Relaxed structures: TaNbC

One point defect at a time was put into TaNbC: C vacancy; Ta-on-Nb antisite; Ta interstitial. The perfect cell has 27 atoms. Its lattice was held, and the atoms relaxed.

A neutral C vacancy in TaNbC (P3m1), 27-atom cell, relaxed in PBEsol (VASP):
{"group": "R3m", "cell": {"a": 9.308, "c": 14.808}, "sites": [["C", "3a", 0, 0, 0.3349], ["C", "3a", 0, 0, 0.6657], ["C", "18c", 0.0013, 0.3346, 0.667], ["Nb", "9b", 0.1073, 0.5537, 0.58], ["Nb", "9b", 0.1084, 0.5542, 0.2493], ["Nb", "9b", 0.1108, 0.2216, 0.2503], ["Ta", "9b", 0.2205, 0.4409, 0.7529], ["Ta", "9b", 0.2211, 0.4423, 0.0837], ["Ta", "9b", 0.2215, 0.1108, 0.7495]]}

A neutral Ta-on-Nb antisite in TaNbC (P3m1), 27-atom cell, relaxed in PBEsol (VASP):
{"group": "R3m", "cell": {"a": 9.308, "c": 14.808}, "sites": [["C", "9b", 0.2215, 0.1108, 0.1112], ["C", "9b", 0.2221, 0.111, 0.7781], ["C", "9b", 0.2222, 0.1111, 0.4448], ["Nb", "3a", 0, 0, 0.3603], ["Nb", "3a", 0, 0, 0.6937], ["Nb", "18c", 0, 0.3335, 0.6936], ["Ta", "3a", 0, 0, 0.0264], ["Ta", "9b", 0.111, 0.5555, 0.8618], ["Ta", "9b", 0.111, 0.5555, 0.5284], ["Ta", "9b", 0.1111, 0.2222, 0.5283]]}

A neutral Ta interstitial in TaNbC (P3m1), 27-atom cell, relaxed in PBEsol (VASP):
{"group": "R3m", "cell": {"a": 9.308, "c": 14.808}, "sites": [["C", "3a", 0, 0, 0.0035], ["C", "3a", 0, 0, 0.3238], ["C", "3a", 0, 0, 0.5104], ["C", "18c", 0.0002, 0.3388, 0.667], ["Nb", "9b", 0.1066, 0.2132, 0.597], ["Nb", "9b", 0.1073, 0.5536, 0.9125], ["Nb", "9b", 0.1109, 0.2218, 0.9182], ["Ta", "3a", 0, 0, 0.7536], ["Ta", "9b", 0.1883, 0.3767, 0.4298], ["Ta", "9b", 0.2142, 0.1071, 0.4171], ["Ta", "9b", 0.222, 0.4441, 0.75]]}
